Relaxed structures: Sn3SiS8

Sheets with different numbers of (100) layers were taken from layered Sn3SiS8, stacked as in the bulk. Indices refer to the conventional cell of the ordered crystal (C2/m). On the hexagonal axes of the simpler crystal in which Si and Sn aren't told apart, (100) is of the type {0001}. Each sheet stands free in vacuum, and its atoms and in-plane lattice relaxed.

A sheet of Sn3SiS8 (C2/m), 1 layer, relaxed in PBE+D3(BJ) (GPAW):
12
Lattice="7.1448 0 0 0 6.171 0 0 0 15.9958" pbc="T T F"
S 0 0.999 6.498
S 3.572 1.218 6.577
S 1.94 4.036 6.577
S 5.205 4.036 6.577
Sn 1.823 0 7.998
Sn 5.322 0 7.998
Sn 0 3.085 7.998
Si 3.572 3.085 7.998
S 1.94 2.135 9.418
S 5.205 2.135 9.418
S 3.572 4.953 9.419
S 0 5.172 9.498

A sheet of Sn3SiS8 (C2/m), 2 layers, relaxed in PBE+D3(BJ) (GPAW):
24
Lattice="7.1447 0 0 0 6.1723 0 0 0 21.7883" pbc="T T F"
S 0 0.995 6.48
S 3.572 1.21 6.558
S 1.941 4.032 6.561
S 5.204 4.032 6.561
Sn 0 3.08 7.983
Si 3.572 3.079 7.978
Sn 1.823 6.167 7.981
Sn 5.322 6.167 7.981
S 1.94 2.128 9.395
S 5.205 2.128 9.395
S 3.572 4.946 9.404
S 0 5.173 9.478
S 3.572 0.971 12.311
S 0 1.198 12.385
S 1.633 4.016 12.393
S 5.512 4.016 12.393
Si 0 3.065 13.811
Sn 3.572 3.064 13.806
Sn 1.75 6.149 13.807
Sn 5.395 6.149 13.807
S 1.632 2.112 15.227
S 5.513 2.112 15.227
S 0 4.934 15.23
S 3.572 5.149 15.309
